Magnetic moments of Mn6Rh7Ga16 (Fm-3m)

The starting structure is that of Ti6Rh7Ga16 (Fm-3m), with Ti replaced by Mn.

Method
VASP relaxed the atoms and the lattice in PBE, with PBE PAW potentials (Mn_pv, Ga_d, Rh_pv), a 520 eV cutoff, Gaussian smearing of 0.1 eV and 4×4×4 k-points along the computed cell's own vectors. The spins are collinear and spin–orbit coupling is left out, so no moment has an orbital part. An atom's moment is the part within a sphere round it, so the atoms' moments needn't add up to the cell's. In a test, such moments on V to Ni lay typically 0.2 to 0.4 μB from measured ordered moments. In a test, a search of spin orders like the one below ended with antiparallel spins for three in four known antiferromagnets, and with parallel ones for seven in eight ferromagnets.

Computing times, on virtual CPUs of a shared server
Method | k-points | Work | Runs | Total CPU time
PBE (VASP) | 4×4×4 | 1 cell of 29 atoms, relaxed | 7 | 8.2 h
A total includes any relaxation, mostly from another method's geometry, and further runs for band edges, spin states, other properties or references, whose cells and meshes can differ.

The PBE formation energy is against the pure elements, each relaxed by the same method, and has no fitted corrections. In a test on known compounds, such values lay typically 0.05 eV per atom from measured enthalpies, and over 0.18 in one case of ten. It doesn't show whether the crystal is stable against other compounds.

Results
Net spin moment of the 29-atom cell: PBE gives 19.35 μB
Formation energy: PBE gives −0.280 eV/atom
Volume: PBE gives 15.47 Å³ per atom

In PBE the state given has parallel spins, and no gap or one of under 0.1 eV. Its spins started with sizes of 4 μB on Mn. The crystal was first relaxed from a start with parallel spins, and two other patterns of signs were then tried at that geometry. The first state is the one given. The nearest other had antiparallel spins that don't cancel, with a net moment of 13.61 μB for this cell, and lay 62 meV per atom of Mn above it. An order that wasn't tried may lie lower. The relaxation kept the symmetry of the atoms and their starting spins. Any distortions of under 0.02 Å were then averaged out.

Structure
The crystal is cubic, Fm-3m (No. 225), with a = 12.152 Å. These and the sites are of the conventional cell, and the computed one has 29 atoms.

Element | Site | Position | Spin moment in PBE (μB)
Mn | 24e | 0, 0, 0.3289 | 3.38
Ga | 32f | 0.1215, 0.1215, 0.1215 | −0.03
Ga | 32f | 0.1494, 0.1494, 0.3506 | −0.08
Rh | 4a | 0, 0, 0 | −0.10
Rh | 24d | 0, 1/4, 1/4 | −0.01